Trigonal La2PdAgO6 from first principles

This crystal was derived from La2PdCuO6 (R-3) by replacing Cu by Ag.

We optimised the atoms and lattice with plane-wave r2SCAN in VASP, keeping the symmetry. We then ran SOGGA (VASP) on the result. For comparison we relaxed it with PBEsol (VASP) and the machine-learned potential SevenNet-l3i5.

Computing times, on virtual CPUs of a shared Intel Xeon server
Method | k-points | One run
r2SCAN (VASP) | 7×7×7 | 2.2 min on 12 CPUs
PBEsol (VASP) | 7×7×7 | 6 min on 1 CPU
SOGGA (VASP) | 7×7×7 | 5.8 min on 1 CPU
SevenNet-l3i5 | n/a | under 1 s on 1 CPU
One run is the wall time to compute the 10-atom cell from scratch, at fixed geometry with those k-points, plus any analysis of its bands, orbitals and charges, which differs between methods.

SOGGA is a GGA for solids, which keeps the gradient expansion to second order. The density of states is a broadened average over interpolated bands, and can be 20% or more from the value at the Fermi level itself.

The crystal is trigonal (R-3). Its primitive cell in JSON:
{"lattice_angstrom": [[2.9351, -1.6946, 4.4559], [0.0, 3.3892, 4.4559], [-2.9351, -1.6946, 4.4559]], "species": ["O", "O", "O", "O", "O", "O", "Ag", "Pd", "La", "La"], "fractional": [[0.7246, 0.1651, 0.3561], [0.2754, 0.8349, 0.6439], [0.3561, 0.7246, 0.1651], [0.6439, 0.2754, 0.8349], [0.1651, 0.3561, 0.7246], [0.8349, 0.6439, 0.2754], [0.0, 0.0, 0.0], [0.5, 0.5, 0.5], [0.2563, 0.2563, 0.2563], [0.7437, 0.7437, 0.7437]]}

At 0 K, SevenNet-l3i5 finds almost no stiffness against one strain.

Formation energy (eV/atom): r2SCAN gives −2.101, PBEsol gives −1.953, SevenNet-l3i5 gives −1.846
Volume per atom (Å³): r2SCAN gives 13.30, PBEsol gives 13.02, SevenNet-l3i5 gives 14.09
Density of states at E_F (states/eV per atom): r2SCAN gives 0.60, PBEsol gives 0.73, SOGGA gives 0.74

It has no band gap in r2SCAN, and the states at the Fermi level are mainly O p and Ag d. The hybrid HSE06 in the program VASP has no result, as it failed a test of convergence.